Relaxed structures: Ca2AlTaO6

In Ca2AlTaO6, every Ca atom was replaced by Sr or Ba. Each began in the structure of Ca2AlTaO6, and the atoms and the lattice relaxed within its symmetry.

Ca2AlTaO6 (R-3), relaxed in PBEsol (our DFT code):
{"group": "R-3", "cell": {"a": 5.399, "c": 13.131}, "sites": [["Al", "3a", 0, 0, 0], ["Ca", "6c", 0, 0, 0.2479], ["O", "18f", 0.0071, 0.5711, 0.7487], ["Ta", "3b", 0, 0, 0.5]]}

Ca2AlTaO6 (R-3), relaxed in vdW-DF3-opt2 (Quantum ESPRESSO):
{"group": "R-3", "cell": {"a": 5.424, "c": 13.173}, "sites": [["Al", "3a", 0, 0, 0], ["Ca", "6c", 0, 0, 0.248], ["O", "18f", 0.0072, 0.572, 0.7487], ["Ta", "3b", 0, 0, 0.5]]}

Ca2AlTaO6 (R-3), relaxed in HSE06 (our DFT code):
{"group": "R-3", "cell": {"a": 5.404, "c": 13.166}, "sites": [["Al", "3a", 0, 0, 0], ["Ca", "6c", 0, 0, 0.2484], ["O", "18f", 0.0064, 0.5672, 0.7487], ["Ta", "3b", 0, 0, 0.5]]}

Sr2AlTaO6 (R-3), relaxed in vdW-DF3-opt2 (Quantum ESPRESSO):
{"group": "R-3", "cell": {"a": 5.52, "c": 13.509}, "sites": [["Al", "3a", 0, 0, 0], ["O", "18f", 0.006, 0.5193, 0.7485], ["Sr", "6c", 0, 0, 0.2499], ["Ta", "3b", 0, 0, 0.5]]}

Sr2AlTaO6 (started in R-3), relaxed in r2SCAN (our DFT code):
{"group": "Fm-3m", "cell": {"a": 7.787}, "sites": [["Al", "4a", 0, 0, 0], ["O", "24e", 0, 0, 0.2457], ["Sr", "8c", 0.25, 0.25, 0.25], ["Ta", "4b", 0, 0, 0.5]]}

Sr2AlTaO6 (R-3), relaxed in HSE06 (our DFT code):
{"group": "R-3", "cell": {"a": 5.501, "c": 13.474}, "sites": [["Al", "3a", 0, 0, 0], ["O", "18f", 0.0052, 0.502, 0.7487], ["Sr", "6c", 0, 0, 0.25], ["Ta", "3b", 0, 0, 0.5]]}

Ba2AlTaO6 (Fm-3m), relaxed in vdW-DF3-opt2 (Quantum ESPRESSO):
{"group": "Fm-3m", "cell": {"a": 7.996}, "sites": [["Al", "4a", 0, 0, 0], ["Ba", "8c", 0.25, 0.25, 0.25], ["O", "24e", 0, 0, 0.2477], ["Ta", "4b", 0, 0, 0.5]]}

Sr2AlTaO6 (R-3), held on the lattice of Ca2AlTaO6, relaxed in PBEsol (our DFT code):
{"group": "R-3", "cell": {"a": 5.399, "c": 13.131}, "sites": [["Al", "3a", 0, 0, 0], ["O", "18f", 0.0076, 0.5283, 0.7481], ["Sr", "6c", 0, 0, 0.2496], ["Ta", "3b", 0, 0, 0.5]]}

Sr2AlTaO6 (R-3), held on the lattice of Ca2AlTaO6, relaxed in vdW-DF3-opt2 (Quantum ESPRESSO):
{"group": "R-3", "cell": {"a": 5.424, "c": 13.173}, "sites": [["Al", "3a", 0, 0, 0], ["O", "18f", 0.0078, 0.5288, 0.7481], ["Sr", "6c", 0, 0, 0.2496], ["Ta", "3b", 0, 0, 0.5]]}

Sr2AlTaO6 (R-3), held on the lattice of Ca2AlTaO6, relaxed in r2SCAN (our DFT code):
{"group": "R-3", "cell": {"a": 5.408, "c": 13.157}, "sites": [["Al", "3a", 0, 0, 0], ["O", "18f", 0.0076, 0.5161, 0.7481], ["Sr", "6c", 0, 0, 0.2497], ["Ta", "3b", 0, 0, 0.5]]}

Sr2AlTaO6 (R-3), held on the lattice of Ca2AlTaO6, relaxed in HSE06 (our DFT code):
{"group": "R-3", "cell": {"a": 5.404, "c": 13.166}, "sites": [["Al", "3a", 0, 0, 0], ["O", "18f", 0.0071, 0.516, 0.7482], ["Sr", "6c", 0, 0, 0.2498], ["Ta", "3b", 0, 0, 0.5]]}
